Relaxed structures: ScGaAlInO6

In ScGaAlInO6, one Al atom in 4 was replaced by Si, Cd or Hg. All runs used one cell of 40 atoms, in which the atoms and the lattice relaxed.

Si substituting for Al in ScGaAlInO6 (R3), 1 in 4, relaxed in LDA:
{"group": "R3", "cell": {"a": 10.262, "c": 13.52}, "sites": [["Al", "9b", 0.0009, 0.4999, 0.8508], ["Ga", "3a", 0, 0, 0.6366], ["Ga", "9b", 0.0007, 0.5018, 0.6412], ["In", "3a", 0, 0, 0.1363], ["In", "9b", 0.002, 0.5013, 0.1362], ["O", "9b", 0.0073, 0.1681, 0.2515], ["O", "9b", 0.0116, 0.669, 0.2534], ["O", "9b", 0.0135, 0.367, 0.7523], ["O", "9b", 0.0141, 0.872, 0.7596], ["O", "9b", 0.0213, 0.8204, 0.0869], ["O", "9b", 0.1551, 0.0088, 0.9168], ["O", "9b", 0.1571, 0.4899, 0.2529], ["O", "9b", 0.1805, 0.7016, 0.0875], ["Sc", "3a", 0, 0, 0.3513], ["Sc", "9b", 0.001, 0.5016, 0.3531], ["Si", "3a", 0, 0, 0.8492]]}

Cd substituting for Al in ScGaAlInO6 (R3), 1 in 4, spin-polarized, relaxed in LDA:
{"group": "R3", "cell": {"a": 10.321, "c": 13.756}, "sites": [["Al", "9b", 0.0013, 0.5007, 0.8515], ["Cd", "3a", 0, 0, 0.8603], ["Ga", "3a", 0, 0, 0.6401], ["Ga", "9b", 0.1693, 0.8283, 0.9778], ["In", "3a", 0, 0, 0.1409], ["In", "9b", 0.0049, 0.5016, 0.1407], ["O", "9b", 0.0011, 0.6725, 0.583], ["O", "9b", 0.0107, 0.3665, 0.7568], ["O", "9b", 0.0122, 0.1659, 0.2534], ["O", "9b", 0.0212, 0.824, 0.0857], ["O", "9b", 0.1479, 0.4754, 0.5879], ["O", "9b", 0.1484, 0.146, 0.7407], ["O", "9b", 0.1611, 0.493, 0.2499], ["O", "9b", 0.178, 0.7006, 0.0863], ["Sc", "3a", 0, 0, 0.3536], ["Sc", "9b", 0.0003, 0.4977, 0.3549]]}

Hg substituting for Al in ScGaAlInO6 (R3), 1 in 4, spin-polarized, relaxed in LDA:
{"group": "R3", "cell": {"a": 10.339, "c": 13.764}, "sites": [["Al", "9b", 0.0013, 0.5006, 0.8516], ["Ga", "3a", 0, 0, 0.6397], ["Ga", "9b", 0.1691, 0.8268, 0.9782], ["Hg", "3a", 0, 0, 0.8634], ["In", "3a", 0, 0, 0.1407], ["In", "9b", 0.0063, 0.5022, 0.1405], ["O", "9b", 0.0013, 0.6726, 0.5827], ["O", "9b", 0.0108, 0.3666, 0.7568], ["O", "9b", 0.0126, 0.1657, 0.2534], ["O", "9b", 0.021, 0.8241, 0.0851], ["O", "9b", 0.1434, 0.4714, 0.5877], ["O", "9b", 0.1499, 0.1462, 0.7402], ["O", "9b", 0.1615, 0.4935, 0.2497], ["O", "9b", 0.1786, 0.7011, 0.0862], ["Sc", "3a", 0, 0, 0.3533], ["Sc", "9b", 0.0011, 0.4979, 0.3555]]}
